Relaxed structures: Al3PAsSb

One point defect at a time was put into Al3PAsSb: As-on-P antisite; Al vacancy (next to 3 As and 1 Sb); O interstitial. The perfect cell has 24 atoms. Its lattice was held, and the atoms relaxed.

A neutral As-on-P antisite in Al3PAsSb (P3m1), 24-atom cell, relaxed in PBEsol (VASP):
{"group": "P3m1", "cell": {"a": 8.154, "c": 10.027}, "sites": [["Al", "1a", 0, 0, 0.6522], ["Al", "1b", "1/3", "2/3", 0.0117], ["Al", "1c", "2/3", "1/3", 0.3392], ["Al", "3d", 0.17, 0.34, 0.3375], ["Al", "3d", 0.3342, 0.1671, 0.0158], ["Al", "3d", 0.5001, 0.0001, 0.6438], ["As", "1a", 0, 0, 0.4085], ["As", "1c", "2/3", "1/3", 0.0948], ["As", "3d", 0.1674, 0.3347, 0.092], ["P", "3d", 0.5001, 0.0002, 0.4076], ["Sb", "1b", "1/3", "2/3", 0.7481], ["Sb", "3d", 0.3359, 0.168, 0.7519]]}

A neutral Al vacancy (next to 3 As and 1 Sb) in Al3PAsSb (P3m1), 24-atom cell, spin-polarized, relaxed in PBEsol (VASP):
{"group": "P3m1", "cell": {"a": 8.154, "c": 10.027}, "sites": [["Al", "1a", 0, 0, 0.6363], ["Al", "1c", "2/3", "1/3", 0.3409], ["Al", "3d", 0.0263, 0.5131, 0.6422], ["Al", "3d", 0.1674, 0.3349, 0.3276], ["Al", "3d", 0.3249, 0.1624, 0.0243], ["As", "1c", "2/3", "1/3", 0.0936], ["As", "3d", 0.1782, 0.3564, 0.0823], ["P", "1a", 0, 0, 0.4014], ["P", "3d", 0.0038, 0.5019, 0.4065], ["Sb", "1b", "1/3", "2/3", 0.8041], ["Sb", "3d", 0.3386, 0.1693, 0.7534]]}

A neutral O interstitial in Al3PAsSb (P3m1), 24-atom cell, relaxed in PBEsol (VASP):
25
Lattice="8.1538 0 0 -4.0769 7.0614 0 0 0 10.0269" pbc="T T T"
Al 4.047 0.052 0.099
Al 1.999 3.541 0.115
Al 6.094 3.555 0.122
Al 4.05 7.029 0.224
As 2.004 1.192 0.941
As 6.092 1.208 0.921
As 4.043 4.673 0.949
As -0.023 4.769 0.866
Al 0.08 5.005 3.302
Al 2.054 1.018 3.404
Al 6.071 1.219 3.386
Al 4.041 4.675 3.387
O 0.415 3.486 4.031
P 4.017 2.338 4.083
P -2.045 5.797 4.076
P 2.114 6.01 4.082
P 0.026 1.943 4.277
Al 4.039 2.391 6.442
Al -1.979 5.794 6.441
Al 1.946 5.807 6.433
Al -0.045 1.98 6.637
Sb 4.057 0.04 7.485
Sb 1.921 3.436 7.482
Sb 6.154 3.435 7.498
Sb 4.059 6.699 7.646
